Relaxed structures: Ga2PAs

Films of Ga2PAs with (110) faces were cut to different thicknesses. Each has the bulk's composition, and bare surfaces. The in-plane lattice was held at the bulk's, and all atoms relaxed.

The (110) surface of Ga2PAs (I-42d), 5.9 Å film, relaxed in PBEsol:
12
Lattice="6.7902 0 0 -2.2576 6.4039 0 0 0 17.0219" pbc="T T F"
As 1.18 6.391 6.265
P 5.657 3.192 6.384
Ga 3.568 2.317 6.938
Ga -0.96 5.452 6.885
As 6.623 0.119 8.511
Ga -0.178 2.583 8.496
P 2.101 3.319 8.511
Ga 2.037 5.713 8.525
Ga 3.534 2.268 10.084
Ga -0.928 5.497 10.137
P 3.403 0.008 10.638
As -1.103 3.166 10.757

The (110) surface of Ga2PAs (I-42d), 9.8 Å film, relaxed in PBEsol:
20
Lattice="6.7902 0 0 -2.2576 6.4039 0 0 0 20.9447" pbc="T T F"
As 1.217 6.363 6.298
P -1.101 3.171 6.36
Ga 3.647 2.271 7.011
Ga -0.893 5.396 6.969
Ga -0.072 2.511 8.391
As 6.681 0.074 8.533
P 2.163 3.277 8.495
Ga 2.118 5.649 8.491
Ga 3.287 2.426 10.409
P 3.319 0.054 10.472
As 5.603 3.243 10.472
Ga -1.186 5.699 10.535
P 6.685 0.073 12.45
As 2.16 3.281 12.411
Ga 2.176 5.73 12.453
Ga -0.126 2.435 12.554
Ga -0.92 5.411 13.934
Ga 3.671 2.25 13.976
P -1.09 3.186 14.585
As 1.202 6.343 14.647

The (110) surface of Ga2PAs (I-42d), 13.7 Å film, relaxed in PBEsol:
28
Lattice="6.7902 0 0 -2.2576 6.4039 0 0 0 24.8675" pbc="T T F"
As 1.237 6.351 6.288
P -1.08 3.156 6.365
Ga 3.67 2.253 7.023
Ga -0.87 5.383 6.969
Ga -0.042 2.49 8.387
As 6.708 0.056 8.537
P 2.19 3.258 8.518
Ga 2.149 5.629 8.473
P 3.34 0.038 10.445
Ga 3.314 2.404 10.439
As 5.618 3.236 10.456
Ga -1.156 5.682 10.542
P 6.723 0.048 12.434
As 2.198 3.25 12.434
Ga 2.23 5.693 12.375
Ga -0.096 2.408 12.492
Ga -1.211 5.605 14.325
As 3.348 0.03 14.412
Ga 3.367 2.479 14.428
P 5.607 3.242 14.422
As 6.71 0.059 16.33
P 2.188 3.255 16.349
Ga -0.062 2.506 16.395
Ga 2.17 5.616 16.481
Ga 3.628 2.194 17.845
Ga -0.834 5.435 17.899
P 1.197 6.373 18.503
As -1.045 3.126 18.579

The (110) surface of Ga2PAs (I-42d), 17.7 Å film, relaxed in PBEsol:
36
Lattice="6.7902 0 0 -2.2576 6.4039 0 0 0 28.7904" pbc="T T F"
As 1.25 6.341 6.292
P -1.067 3.149 6.361
Ga 3.684 2.245 7.022
Ga -0.857 5.374 6.974
Ga -0.028 2.481 8.381
As 6.722 0.046 8.546
P 2.204 3.249 8.517
Ga 2.162 5.62 8.475
P 3.353 0.03 10.448
Ga 3.325 2.397 10.44
As 5.63 3.227 10.448
Ga -1.143 5.673 10.555
As 2.215 3.239 12.438
Ga 2.247 5.68 12.372
P 6.739 0.036 12.452
Ga -0.077 2.397 12.475
As 3.351 0.032 14.395
Ga 3.383 2.472 14.438
P 5.616 3.234 14.395
Ga -1.198 5.593 14.353
Ga -0.02 2.478 16.315
P 2.215 3.238 16.338
As 6.738 0.036 16.353
Ga 2.189 5.598 16.419
Ga 3.326 2.394 18.236
P 3.353 0.03 18.342
As 5.627 3.223 18.342
Ga -1.146 5.673 18.35
As 2.2 3.251 20.244
P 6.725 0.043 20.274
Ga 2.218 5.698 20.315
Ga -0.083 2.403 20.409
Ga 3.703 2.224 21.817
Ga -0.883 5.385 21.768
P -1.058 3.162 22.429
As 1.234 6.319 22.498
